Relaxed structures: GeSb2S4

In GeSb2S4, one Sb atom in 8 (site 1 of 2) was replaced by Mg, Sn or Pb. All runs used one cell of 28 atoms, in which the atoms and the lattice relaxed.

GeSb2S4 (R3m), relaxed in LDA (SIESTA):
{"group": "R3m", "cell": {"a": 3.833, "c": 35.868}, "sites": [["Ge", "3a", 0, 0, 0.5672], ["S", "3a", 0, 0, 0.1385], ["S", "3a", 0, 0, 0.2872], ["S", "3a", 0, 0, 0.7123], ["S", "3a", 0, 0, 0.8672], ["Sb", "3a", 0, 0, 0.4308], ["Sb", "3a", 0, 0, 0.9968]]}

Mg substituting for Sb (site 1 of 2) in GeSb2S4 (R3m), 1 in 8, relaxed in rev-vdW-DF2 (VASP):
{"group": "R3m", "cell": {"a": 7.647, "c": 37.728}, "sites": [["Ge", "3a", 0, 0, 0.0663], ["Ge", "9b", 0.0032, 0.5016, 0.0682], ["Mg", "3a", 0, 0, 0.924], ["S", "3a", 0, 0, 0.2134], ["S", "3a", 0, 0, 0.3697], ["S", "3a", 0, 0, 0.6366], ["S", "3a", 0, 0, 0.7917], ["S", "9b", 0.0098, 0.5049, 0.6307], ["S", "9b", 0.1685, 0.3369, 0.7022], ["S", "9b", 0.1693, 0.3385, 0.1238], ["S", "9b", 0.1756, 0.3511, 0.5457], ["Sb", "3a", 0, 0, 0.4949], ["Sb", "9b", 0.0023, 0.5011, 0.9303], ["Sb", "9b", 0.0048, 0.5024, 0.5003]]}

Mg substituting for Sb (site 1 of 2) in GeSb2S4 (R3m), 1 in 8, relaxed in LDA (SIESTA):
{"group": "R3m", "cell": {"a": 7.58, "c": 35.961}, "sites": [["Ge", "3a", 0, 0, 0.0664], ["Ge", "9b", 0.0022, 0.5011, 0.0678], ["Mg", "3a", 0, 0, 0.9269], ["S", "3a", 0, 0, 0.2131], ["S", "3a", 0, 0, 0.368], ["S", "3a", 0, 0, 0.6405], ["S", "3a", 0, 0, 0.7873], ["S", "9b", 0.0112, 0.5056, 0.6351], ["S", "9b", 0.1679, 0.3357, 0.7], ["S", "9b", 0.1685, 0.3371, 0.1205], ["S", "9b", 0.1738, 0.3477, 0.5466], ["Sb", "3a", 0, 0, 0.4958], ["Sb", "9b", 0.0017, 0.5009, 0.9322], ["Sb", "9b", 0.003, 0.5015, 0.4985]]}

Sn substituting for Sb (site 1 of 2) in GeSb2S4 (R3m), 1 in 8, relaxed in rev-vdW-DF2 (VASP):
{"group": "R3m", "cell": {"a": 7.695, "c": 37.768}, "sites": [["Ge", "3a", 0, 0, 0.4316], ["Ge", "9b", 0.0007, 0.5004, 0.4325], ["S", "3a", 0, 0, 0.1308], ["S", "3a", 0, 0, 0.288], ["S", "3a", 0, 0, 0.7099], ["S", "3a", 0, 0, 0.8653], ["S", "9b", 0.0081, 0.5041, 0.8655], ["S", "9b", 0.1674, 0.3348, 0.464], ["S", "9b", 0.1681, 0.3362, 0.0431], ["S", "9b", 0.1682, 0.3363, 0.6227], ["Sb", "3a", 0, 0, 0], ["Sb", "9b", 0.0015, 0.5007, 0.0027], ["Sb", "9b", 0.1682, 0.3365, 0.9037], ["Sn", "3a", 0, 0, 0.5719]]}

Sn substituting for Sb (site 1 of 2) in GeSb2S4 (R3m), 1 in 8, relaxed in LDA (SIESTA):
{"group": "R3m", "cell": {"a": 7.626, "c": 35.998}, "sites": [["Ge", "3a", 0, 0, 0.4325], ["Ge", "9b", 0.1671, 0.3343, 0.7659], ["S", "3a", 0, 0, 0.1326], ["S", "3a", 0, 0, 0.2874], ["S", "3a", 0, 0, 0.7134], ["S", "3a", 0, 0, 0.8602], ["S", "9b", 0.0001, 0.5001, 0.133], ["S", "9b", 0.0049, 0.5025, 0.8612], ["S", "9b", 0.1673, 0.3346, 0.0469], ["S", "9b", 0.1674, 0.3347, 0.6222], ["Sb", "3a", 0, 0, 0.0016], ["Sb", "9b", 0.0007, 0.5004, 0.0035], ["Sb", "9b", 0.1677, 0.3354, 0.9014], ["Sn", "3a", 0, 0, 0.57]]}

Pb substituting for Sb (site 1 of 2) in GeSb2S4 (R3m), 1 in 8, relaxed in rev-vdW-DF2 (VASP):
{"group": "R3m", "cell": {"a": 7.724, "c": 37.68}, "sites": [["Ge", "3a", 0, 0, 0.5674], ["Ge", "9b", 0.1668, 0.3336, 0.9014], ["Pb", "3a", 0, 0, 0.4273], ["S", "3a", 0, 0, 0.1358], ["S", "3a", 0, 0, 0.2907], ["S", "3a", 0, 0, 0.7126], ["S", "3a", 0, 0, 0.8707], ["S", "9b", 0.0028, 0.5014, 0.2896], ["S", "9b", 0.0051, 0.5026, 0.709], ["S", "9b", 0.1667, 0.3334, 0.2024], ["S", "9b", 0.176, 0.3519, 0.4688], ["Sb", "3a", 0, 0, 0.997], ["Sb", "9b", 0.0052, 0.5026, 0.4306], ["Sb", "9b", 0.1669, 0.3339, 0.331]]}

Pb substituting for Sb (site 1 of 2) in GeSb2S4 (R3m), 1 in 8, relaxed in LDA (SIESTA):
{"group": "R3m", "cell": {"a": 7.647, "c": 36.086}, "sites": [["Ge", "3a", 0, 0, 0.933], ["Ge", "9b", 0.0002, 0.5001, 0.9322], ["Pb", "3a", 0, 0, 0.0704], ["S", "3a", 0, 0, 0.2129], ["S", "3a", 0, 0, 0.3601], ["S", "3a", 0, 0, 0.6312], ["S", "3a", 0, 0, 0.7874], ["S", "9b", 0.0153, 0.5076, 0.3605], ["S", "9b", 0.1669, 0.3337, 0.9664], ["S", "9b", 0.1682, 0.3364, 0.5471], ["S", "9b", 0.1697, 0.3395, 0.1234], ["Sb", "3a", 0, 0, 0.5036], ["Sb", "9b", 0.0009, 0.5004, 0.5033], ["Sb", "9b", 0.1684, 0.3369, 0.401]]}
